Relaxed structures: Ag2Na2Cl3Br

Biaxial strain was applied to Ag2Na2Cl3Br in the (001) plane. Positive strain is tensile. Indices refer to the conventional cell of the ordered crystal (Pmm2). The atoms and the rest of the lattice relaxed, so that the only stress is the imposed one.

Ag2Na2Cl3Br (Pmm2), +0.8% biaxial strain in the (001) plane, relaxed in PBE (VASP):
{"group": "Pmm2", "cell": {"a": 4.099, "b": 5.835, "c": 7.925}, "sites": [["Ag", "1a", 0, 0, 0.5046], ["Ag", "1d", 0.5, 0.5, 0.2531], ["Br", "1b", 0, 0.5, 0.0028], ["Cl", "1b", 0, 0.5, 0.4904], ["Cl", "1c", 0.5, 0, 0.2651], ["Cl", "1c", 0.5, 0, 0.7463], ["Na", "1a", 0, 0, 0.0102], ["Na", "1d", 0.5, 0.5, 0.7275]]}

Ag2Na2Cl3Br (Pmm2), +1.6% biaxial strain in the (001) plane, relaxed in PBE (VASP):
{"group": "Pmm2", "cell": {"a": 4.131, "b": 5.882, "c": 7.867}, "sites": [["Ag", "1a", 0, 0, 0.5042], ["Ag", "1d", 0.5, 0.5, 0.2533], ["Br", "1b", 0, 0.5, 0.0034], ["Cl", "1b", 0, 0.5, 0.4902], ["Cl", "1c", 0.5, 0, 0.2655], ["Cl", "1c", 0.5, 0, 0.7458], ["Na", "1a", 0, 0, 0.0102], ["Na", "1d", 0.5, 0.5, 0.7274]]}

Ag2Na2Cl3Br (Pmm2), +2.4% biaxial strain in the (001) plane, relaxed in PBE (VASP):
{"group": "Pmm2", "cell": {"a": 4.164, "b": 5.928, "c": 7.811}, "sites": [["Ag", "1a", 0, 0, 0.5039], ["Ag", "1d", 0.5, 0.5, 0.2534], ["Br", "1b", 0, 0.5, 0.0039], ["Cl", "1b", 0, 0.5, 0.4899], ["Cl", "1c", 0.5, 0, 0.2659], ["Cl", "1c", 0.5, 0, 0.7456], ["Na", "1a", 0, 0, 0.0103], ["Na", "1d", 0.5, 0.5, 0.7272]]}

Ag2Na2Cl3Br (Pmm2), +2.4% biaxial strain in the (001) plane, other dimensions held, relaxed in PBE (VASP):
{"group": "Pmm2", "cell": {"a": 4.164, "b": 5.928, "c": 7.988}, "sites": [["Ag", "1a", 0, 0, 0.5032], ["Ag", "1d", 0.5, 0.5, 0.2539], ["Br", "1b", 0, 0.5, 0.0057], ["Cl", "1b", 0, 0.5, 0.4896], ["Cl", "1c", 0.5, 0, 0.2666], ["Cl", "1c", 0.5, 0, 0.7438], ["Na", "1a", 0, 0, 0.0109], ["Na", "1d", 0.5, 0.5, 0.7263]]}
